Computed properties of BaRh2Bi2 (I4/mmm)

This crystal was built from BaRh2As2 (I4/mmm) by replacing As by Bi.

Method
Structure relaxed by r2SCAN in the program VASP. Relaxed separately: PBEsol (VASP).

Computing times, on virtual CPUs of a shared Intel Xeon server
Method | k-points | One run
r2SCAN (VASP) | 10×10×10 | not given
r2SCAN (GPAW) | 10×10×10 | 6.7 min on 8 CPUs
PBEsol (VASP) | 10×10×10 | not given
r2SCAN+rVV10 (VASP) | 10×10×10 | not given
One run is the wall time to compute the 5-atom cell from scratch, at fixed geometry with those k-points, plus any analysis of its bands, orbitals and charges, which differs between methods.

The density of states is a broadened average over interpolated bands, and can be 20% or more from the value at the Fermi level itself.

Properties
Property | Method and value
Formation energy (eV/atom) | r2SCAN gives −0.472, PBEsol gives −0.393
Volume per atom (Å³) | r2SCAN gives 26.53, PBEsol gives 25.43
Density of states at E_F (states/eV per atom) | r2SCAN gives 0.95, PBEsol gives 0.76

It has no band gap in r2SCAN, and the states at the Fermi level are mainly Rh d. The machine-learned potential PET-MAD-S 1.6 has no result, as it relaxes the crystal to another structure.

Structure
The crystal is tetragonal (I4/mmm). Its primitive cell in extended XYZ format, in Å:
5
Lattice="0 -3.1463 -3.1463 0 -3.1463 3.1463 -6.7007 0 -3.1463" pbc="T T T"
Bi -1.852 -3.146 0
Bi -4.848 -3.146 -3.146
Rh -3.35 -4.72 -1.573
Rh -3.35 -1.573 -1.573
Ba 0 0 0